Relaxed structures: Ge2SSe

In a sheet of Ge2SSe, every Ge atom was replaced by Sn or Pb. Each began in the structure of Ge2SSe, and the atoms and the in-plane lattice relaxed within its symmetry.

A sheet of Ge2SSe, relaxed in PBE:
4
Lattice="3.8251 0 0 0 4.3933 0 0 0 15.7425" pbc="T T F"
Ge 0 0.626 6.621
Se 1.913 3.235 6.621
S 0 1.056 8.985
Ge 1.913 2.681 9.114

A sheet of Sn2SSe, relaxed in PBE:
4
Lattice="4.1769 0 0 0 4.4165 0 0 0 15.7097" pbc="T T F"
Sn 0 0.72 6.445
Se 2.088 3.169 6.563
S 0 0.99 9.024
Sn 2.088 2.759 9.257
